Relaxed structures: Hf4ZrSe9Te

One point defect at a time was put into Hf4ZrSe9Te: Se vacancy (site 5 of 9); Cu interstitial. The perfect cell has 45 atoms. Its lattice was held, and the atoms relaxed.

A neutral Se vacancy (site 5 of 9) in Hf4ZrSe9Te (P3m1), 45-atom cell, relaxed in PBE+D3(BJ) (VASP):
{"group": "P31m", "cell": {"a": 6.46, "c": 30.674}, "sites": [["Hf", "3c", 0, 0.3333, 0.0027], ["Hf", "3c", 0, 0.3333, 0.2001], ["Hf", "3c", 0, 0.3336, 0.3975], ["Hf", "3c", 0, 0.3339, 0.8071], ["Se", "1a", 0, 0, 0.1487], ["Se", "1a", 0, 0, 0.3463], ["Se", "1a", 0, 0, 0.9512], ["Se", "2b", "1/3", "2/3", 0.1487], ["Se", "2b", "1/3", "2/3", 0.3462], ["Se", "2b", "1/3", "2/3", 0.542], ["Se", "2b", "1/3", "2/3", 0.9512], ["Se", "3c", 0, 0.6667, 0.0541], ["Se", "3c", 0, 0.6667, 0.2516], ["Se", "3c", 0, 0.6669, 0.857], ["Se", "3c", 0, 0.6672, 0.4492], ["Se", "3c", 0, 0.6951, 0.6482], ["Te", "1a", 0, 0, 0.7456], ["Te", "2b", "1/3", "2/3", 0.745], ["Zr", "3c", 0, 0.3819, 0.5985]]}

A neutral Cu interstitial in Hf4ZrSe9Te (P3m1), 45-atom cell, relaxed in PBE+D3(BJ) (VASP):
{"group": "P31m", "cell": {"a": 6.46, "c": 30.674}, "sites": [["Cu", "1a", 0, 0, 0.6949], ["Hf", "1a", 0, 0, 0.0029], ["Hf", "1a", 0, 0, 0.2005], ["Hf", "1a", 0, 0, 0.3982], ["Hf", "1a", 0, 0, 0.8048], ["Hf", "2b", "1/3", "2/3", 0.0028], ["Hf", "2b", "1/3", "2/3", 0.2005], ["Hf", "2b", "1/3", "2/3", 0.3982], ["Hf", "2b", "1/3", "2/3", 0.8082], ["Se", "3c", 0, 0.3286, 0.857], ["Se", "3c", 0, 0.3333, 0.4497], ["Se", "3c", 0, 0.3333, 0.252], ["Se", "3c", 0, 0.3334, 0.0542], ["Se", "3c", 0, 0.3371, 0.6488], ["Se", "3c", 0, 0.6667, 0.3468], ["Se", "3c", 0, 0.6667, 0.1491], ["Se", "3c", 0, 0.6667, 0.9513], ["Se", "3c", 0, 0.6669, 0.5431], ["Te", "3c", 0, 0.6538, 0.745], ["Zr", "1a", 0, 0, 0.595], ["Zr", "2b", "1/3", "2/3", 0.595]]}
